Relaxed structures: ZrNbC

Hydrostatic pressure was applied to ZrNbC. The atoms and the lattice relaxed at each pressure.

ZrNbC (P-3m1), relaxed in r2SCAN (VASP):
{"group": "P-3m1", "cell": {"a": 3.218, "c": 20.894}, "sites": [["C", "1a", 0, 0, 0], ["C", "1b", 0, 0, 0.5], ["C", "2c", 0, 0, 0.2659], ["Nb", "2d", "1/3", "2/3", 0.4418], ["Nb", "2d", "1/3", "2/3", 0.6777], ["Zr", "2d", "1/3", "2/3", 0.2004], ["Zr", "2d", "1/3", "2/3", 0.9372]]}

ZrNbC (P-3m1), relaxed in PBEsol (GPAW):
{"group": "P-3m1", "cell": {"a": 3.182, "c": 20.712}, "sites": [["C", "1a", 0, 0, 0], ["C", "1b", 0, 0, 0.5], ["C", "2c", 0, 0, 0.2655], ["Nb", "2d", "1/3", "2/3", 0.442], ["Nb", "2d", "1/3", "2/3", 0.6776], ["Zr", "2d", "1/3", "2/3", 0.2004], ["Zr", "2d", "1/3", "2/3", 0.9371]]}

ZrNbC (P-3m1), relaxed in r2SCAN-L (VASP):
{"group": "P-3m1", "cell": {"a": 3.218, "c": 20.867}, "sites": [["C", "1a", 0, 0, 0], ["C", "1b", 0, 0, 0.5], ["C", "2c", 0, 0, 0.2655], ["Nb", "2d", "1/3", "2/3", 0.4415], ["Nb", "2d", "1/3", "2/3", 0.6776], ["Zr", "2d", "1/3", "2/3", 0.1998], ["Zr", "2d", "1/3", "2/3", 0.9369]]}

ZrNbC (P-3m1), at 2.5 GPa, relaxed in r2SCAN (VASP):
{"group": "P-3m1", "cell": {"a": 3.203, "c": 20.78}, "sites": [["C", "1a", 0, 0, 0], ["C", "1b", 0, 0, 0.5], ["C", "2c", 0, 0, 0.2654], ["Nb", "2d", "1/3", "2/3", 0.4415], ["Nb", "2d", "1/3", "2/3", 0.6778], ["Zr", "2d", "1/3", "2/3", 0.1996], ["Zr", "2d", "1/3", "2/3", 0.9369]]}

ZrNbC (P-3m1), at 2.5 GPa, relaxed in PBEsol (GPAW):
{"group": "P-3m1", "cell": {"a": 3.168, "c": 20.591}, "sites": [["C", "1a", 0, 0, 0], ["C", "1b", 0, 0, 0.5], ["C", "2c", 0, 0, 0.265], ["Nb", "2d", "1/3", "2/3", 0.4417], ["Nb", "2d", "1/3", "2/3", 0.6778], ["Zr", "2d", "1/3", "2/3", 0.1995], ["Zr", "2d", "1/3", "2/3", 0.9367]]}

ZrNbC (P-3m1), at 2.5 GPa, relaxed in r2SCAN-L (VASP):
{"group": "P-3m1", "cell": {"a": 3.204, "c": 20.753}, "sites": [["C", "1a", 0, 0, 0], ["C", "1b", 0, 0, 0.5], ["C", "2c", 0, 0, 0.2651], ["Nb", "2d", "1/3", "2/3", 0.4412], ["Nb", "2d", "1/3", "2/3", 0.6778], ["Zr", "2d", "1/3", "2/3", 0.199], ["Zr", "2d", "1/3", "2/3", 0.9365]]}

ZrNbC (P-3m1), at 5 GPa, relaxed in r2SCAN (VASP):
{"group": "P-3m1", "cell": {"a": 3.189, "c": 20.675}, "sites": [["C", "1a", 0, 0, 0], ["C", "1b", 0, 0, 0.5], ["C", "2c", 0, 0, 0.265], ["Nb", "2d", "1/3", "2/3", 0.4412], ["Nb", "2d", "1/3", "2/3", 0.678], ["Zr", "2d", "1/3", "2/3", 0.1989], ["Zr", "2d", "1/3", "2/3", 0.9365]]}

ZrNbC (P-3m1), at 5 GPa, relaxed in PBEsol (GPAW):
{"group": "P-3m1", "cell": {"a": 3.155, "c": 20.477}, "sites": [["C", "1a", 0, 0, 0], ["C", "1b", 0, 0, 0.5], ["C", "2c", 0, 0, 0.2645], ["Nb", "2d", "1/3", "2/3", 0.4414], ["Nb", "2d", "1/3", "2/3", 0.6779], ["Zr", "2d", "1/3", "2/3", 0.1987], ["Zr", "2d", "1/3", "2/3", 0.9364]]}

ZrNbC (P-3m1), at 5 GPa, relaxed in r2SCAN-L (VASP):
{"group": "P-3m1", "cell": {"a": 3.19, "c": 20.648}, "sites": [["C", "1a", 0, 0, 0], ["C", "1b", 0, 0, 0.5], ["C", "2c", 0, 0, 0.2647], ["Nb", "2d", "1/3", "2/3", 0.4409], ["Nb", "2d", "1/3", "2/3", 0.6779], ["Zr", "2d", "1/3", "2/3", 0.1983], ["Zr", "2d", "1/3", "2/3", 0.9362]]}

ZrNbC (P-3m1), at 10 GPa, relaxed in r2SCAN (VASP):
{"group": "P-3m1", "cell": {"a": 3.164, "c": 20.481}, "sites": [["C", "1a", 0, 0, 0], ["C", "1b", 0, 0, 0.5], ["C", "2c", 0, 0, 0.2642], ["Nb", "2d", "1/3", "2/3", 0.4407], ["Nb", "2d", "1/3", "2/3", 0.6782], ["Zr", "2d", "1/3", "2/3", 0.1976], ["Zr", "2d", "1/3", "2/3", 0.936]]}

ZrNbC (P-3m1), at 10 GPa, relaxed in PBEsol (GPAW):
{"group": "P-3m1", "cell": {"a": 3.131, "c": 20.267}, "sites": [["C", "1a", 0, 0, 0], ["C", "1b", 0, 0, 0.5], ["C", "2c", 0, 0, 0.2637], ["Nb", "2d", "1/3", "2/3", 0.4408], ["Nb", "2d", "1/3", "2/3", 0.6782], ["Zr", "2d", "1/3", "2/3", 0.1973], ["Zr", "2d", "1/3", "2/3", 0.9358]]}

ZrNbC (P-3m1), at 10 GPa, relaxed in r2SCAN-L (VASP):
{"group": "P-3m1", "cell": {"a": 3.164, "c": 20.456}, "sites": [["C", "1a", 0, 0, 0], ["C", "1b", 0, 0, 0.5], ["C", "2c", 0, 0, 0.264], ["Nb", "2d", "1/3", "2/3", 0.4404], ["Nb", "2d", "1/3", "2/3", 0.6781], ["Zr", "2d", "1/3", "2/3", 0.197], ["Zr", "2d", "1/3", "2/3", 0.9357]]}
